Relaxed structures: Ir4SiGe3

In Ir4SiGe3, one Si atom in 4 was replaced by Al, Ni or Ga. All runs used one cell of 32 atoms, in which the atoms and the lattice relaxed.

Al substituting for Si in Ir4SiGe3 (R3), 1 in 4, relaxed in PBEsol:
{"group": "R3", "cell": {"a": 13.715, "c": 8.326}, "sites": [["Al", "3a", 0, 0, 0.8393], ["Ge", "9b", 0.0243, 0.8862, 0.3865], ["Ge", "9b", 0.0244, 0.3864, 0.3864], ["Ge", "9b", 0.0305, 0.8121, 0.7216], ["Ge", "9b", 0.1921, 0.7204, 0.7194], ["Ir", "3a", 0, 0, 0.1586], ["Ir", "9b", 0.0545, 0.6927, 0.9468], ["Ir", "9b", 0.058, 0.2017, 0.9514], ["Ir", "9b", 0.1387, 0.4469, 0.9459], ["Ir", "9b", 0.1419, 0.0286, 0.6092], ["Ir", "9b", 0.1668, 0.8321, 0.4952], ["Si", "9b", 0.1654, 0.8313, 0.1717]]}

Ni substituting for Si in Ir4SiGe3 (R3), 1 in 4, relaxed in PBEsol:
{"group": "R3", "cell": {"a": 13.62, "c": 8.406}, "sites": [["Ge", "9b", 0.0241, 0.387, 0.3878], ["Ge", "9b", 0.0253, 0.8857, 0.3848], ["Ge", "9b", 0.0296, 0.8179, 0.726], ["Ge", "9b", 0.1931, 0.1389, 0.0495], ["Ir", "3a", 0, 0, 0.1588], ["Ir", "9b", 0.0476, 0.6885, 0.9499], ["Ir", "9b", 0.0606, 0.2061, 0.956], ["Ir", "9b", 0.1429, 0.4472, 0.9453], ["Ir", "9b", 0.1432, 0.0283, 0.6024], ["Ir", "9b", 0.1648, 0.3353, 0.4955], ["Ni", "3a", 0, 0, 0.8306], ["Si", "9b", 0.1646, 0.8304, 0.1729]]}

Ga substituting for Si in Ir4SiGe3 (R3), 1 in 4, relaxed in PBEsol:
{"group": "R3", "cell": {"a": 13.726, "c": 8.327}, "sites": [["Ga", "3a", 0, 0, 0.1636], ["Ge", "9b", 0.0531, 0.3576, 0.947], ["Ge", "9b", 0.0539, 0.8587, 0.9463], ["Ge", "9b", 0.1382, 0.1135, 0.6137], ["Ge", "9b", 0.1449, 0.6977, 0.9453], ["Ir", "3a", 0, 0, 0.8437], ["Ir", "9b", 0.0024, 0.5015, 0.8377], ["Ir", "9b", 0.0245, 0.2191, 0.7207], ["Ir", "9b", 0.0257, 0.7213, 0.7183], ["Ir", "9b", 0.0295, 0.143, 0.3922], ["Ir", "9b", 0.1888, 0.463, 0.7149], ["Si", "9b", 0.0008, 0.5023, 0.1614]]}
